Relaxed structures: PdSi

Films of PdSi with (001) faces were cut to different thicknesses. Each has the bulk's composition, and bare surfaces. The in-plane lattice was held at the bulk's, and all atoms relaxed.

The (001) surface of PdSi (P213), 4.9 Å film, relaxed in PBE (GPAW):
8
Lattice="4.8866 0 0 0 4.8866 0 0 0 16.3587" pbc="T T F"
Si 1.678 4.11 6.651
Pd 4.031 3.223 6.771
Si 4.103 0.764 7.233
Pd 1.584 1.676 7.329
Pd 0.859 4.12 9.029
Si 3.227 3.207 9.126
Pd 3.298 0.78 9.588
Si 0.765 1.667 9.708

The (001) surface of PdSi (P213), 7.3 Å film, relaxed in PBE (GPAW):
12
Lattice="4.8866 0 0 0 4.8866 0 0 0 18.802" pbc="T T F"
Si 1.67 4.123 6.635
Pd 4.108 3.166 6.756
Si 4.094 0.704 7.114
Pd 1.658 1.698 7.484
Si 3.173 3.214 8.999
Pd 0.852 4.145 9.081
Pd 3.295 0.742 9.721
Si 0.73 1.673 9.803
Pd 4.102 3.188 11.318
Si 1.651 4.183 11.688
Pd 1.665 1.721 12.046
Si 4.113 0.764 12.167

The (001) surface of PdSi (P213), 9.8 Å film, relaxed in PBE (GPAW):
16
Lattice="4.8866 0 0 0 4.8866 0 0 0 21.2453" pbc="T T F"
Si 1.692 4.102 6.58
Pd 4.158 3.156 6.729
Si 4.132 0.7 7.171
Pd 1.722 1.687 7.498
Si 3.197 3.241 8.952
Pd 0.812 4.181 9.053
Si 0.73 1.712 9.787
Pd 3.25 0.768 9.886
Pd 4.08 3.211 11.359
Si 1.713 4.155 11.458
Pd 1.631 1.737 12.192
Si 4.133 0.798 12.293
Pd 0.721 4.13 13.747
Si 3.198 3.144 14.074
Pd 3.172 0.713 14.516
Si 0.751 1.658 14.666
